Crystal record: BIn3Sb2As2 (Amm2)

BIn3Sb2As2 was modelled from GaAl3As4 (Amm2; itself made from AlAs by substitution) by replacing 50% of the As by Sb in an ordered pattern, then replacing Ga by B, then replacing Al by In.

The geometry is from r2SCAN (VASP, 520 eV cutoff) under symmetry constraints. Values from PBEsol (VASP) and the machine-learned potential PET-OMAD-S follow a separate relaxation.

Computing times, on virtual CPUs of a shared server
Method | k-points | One run
r2SCAN (VASP) | 10×6×6 | not given
r2SCAN (GPAW) | 10×6×6 | 3.5 min on 8 CPUs
PBEsol (VASP) | 10×6×6 | not given
PET-OMAD-S | n/a | under 1 s on 1 CPU
One run is the wall time to compute the 8-atom cell from scratch, at fixed geometry with those k-points, plus any analysis of its bands, orbitals and charges, which differs between methods.

The density of states is a broadened average over interpolated bands, and can be 20% or more from the value at the Fermi level itself.

Orthorhombic, Amm2 (No. 38), with a = 4.256 Å, b = 8.476 Å, c = 12.158 Å
In 2a (0, 0, 0.0150), 4e (1/2, 0.251, 0.2393)
B 2a (0, 0, 0.5091)
Sb 2b (1/2, 0, 0.8789), 2b (1/2, 0, 0.3981)
As 4d (0, 0.288, 0.1101)

Method | Formation energy (eV/atom) | Volume per atom (Å³) | Bulk modulus (GPa) | Density of states within 0.4 eV of E_F (states/eV per atom)
r2SCAN | 0.033 | 27.41 | n/a | 0.10
PBEsol | 0.165 | 26.94 | n/a | 0.17
PET-OMAD-S | 0.144 | 26.81 | 54 | n/a

It has no band gap in r2SCAN.

At 0 K, PET-OMAD-S finds no imaginary vibration in a supercell of 16 atoms. In r2SCAN it is unstable against its elements.